Relaxed structures: YAg2

In YAg2, every Ag atom was replaced by C or Au. Each began in the structure of YAg2, and the atoms and the lattice relaxed within its symmetry.

YAg2 (I4/mmm), relaxed in PBE (VASP):
{"group": "I4/mmm", "cell": {"a": 3.748, "c": 9.263}, "sites": [["Ag", "4e", 0, 0, 0.3302], ["Y", "2a", 0, 0, 0]]}

YC2 (I4/mmm), unstable to distortion according to a learned potential, relaxed in PBE (VASP):
{"group": "I4/mmm", "cell": {"a": 2.839, "c": 8.363}, "sites": [["C", "4e", 0, 0, 0.2852], ["Y", "2a", 0, 0, 0]]}

YC2 (I4/mmm), unstable to distortion according to a learned potential, relaxed in PBEsol (GPAW):
{"group": "I4/mmm", "cell": {"a": 2.77, "c": 8.334}, "sites": [["C", "4e", 0, 0, 0.2838], ["Y", "2a", 0, 0, 0]]}

YAu2 (I4/mmm), relaxed in PBE (VASP):
{"group": "I4/mmm", "cell": {"a": 3.749, "c": 9.062}, "sites": [["Au", "4e", 0, 0, 0.3351], ["Y", "2a", 0, 0, 0]]}

YAu2 (I4/mmm), relaxed in PBEsol (GPAW):
{"group": "I4/mmm", "cell": {"a": 3.687, "c": 8.947}, "sites": [["Au", "4e", 0, 0, 0.334], ["Y", "2a", 0, 0, 0]]}
